Hexagonal YCo3NiB from first principles

YCo3NiB was derived from YNi4B (P6/mmm) by replacing 75% of the Ni by Co in an ordered pattern.

PBEsol: plane-wave DFT (VASP), gave the structure
SevenNet-l3i5: machine-learned potential, relaxed for itself
TPSS: meta-GGA DFT (VASP), at the PBEsol geometry

Computing times, on virtual CPUs of a shared server
Method | k-points | One run
PBEsol (VASP) | 7×7×5 | 10 min on 6 CPUs
TPSS (VASP) | 7×7×5 | 27 min on 12 CPUs
SevenNet-l3i5 | n/a | 1 s on 1 CPU
One run is the wall time to compute the 12-atom cell from scratch, at fixed geometry with those k-points, plus any analysis of its bands, orbitals and charges, which differs between methods.

The density of states is a broadened average over interpolated bands, and can be 20% or more from the value at the Fermi level itself. The spins were started parallel, and another order may lie lower.

data_YCo3NiB
_symmetry_space_group_name_H-M 'P6/mmm'
_symmetry_Int_Tables_number 191
_cell_length_a 4.874
_cell_length_b 4.874
_cell_length_c 6.838
_cell_angle_alpha 90
_cell_angle_beta 90
_cell_angle_gamma 120
loop_
_atom_site_label
_atom_site_fract_x
_atom_site_fract_y
_atom_site_fract_z
B1 0.3333 0.6667 0.5
Ni1 0.3333 0.6667 0
Co1 0 0.5 0.2863
Y1 0 0 0.5
Y2 0 0 0

Property | PBEsol | SevenNet-l3i5 | TPSS
Formation energy (eV/atom) | −0.362 | −0.361 | n/a
Spin moment per atom (μB) | 0.00 | n/a | 0.35
Volume per atom (Å³) | 11.72 | 12.38 | n/a
Bulk modulus (GPa) | n/a | 170 | n/a
Density of states within 0.4 eV of E_F (states/eV per atom) | 1.24 | n/a | 1.08

It has no band gap in PBEsol, and the states at the Fermi level are mainly Co d. In GPAW, PBEsol converged to another spin state.

The measured saturation moment per atom is 0.2833 μB (Burzo et al., 2007; one of 2 reports; it includes the orbital moment), while PBEsol gives 0.00 μB.

At 0 K, SevenNet-l3i5 finds it unstable, with imaginary vibration in a supercell of 48 atoms (down to 33i cm⁻¹). Its PBEsol energy of mixing from YNi4B and YCo4B in the P6/mmm structure is +10 meV/atom.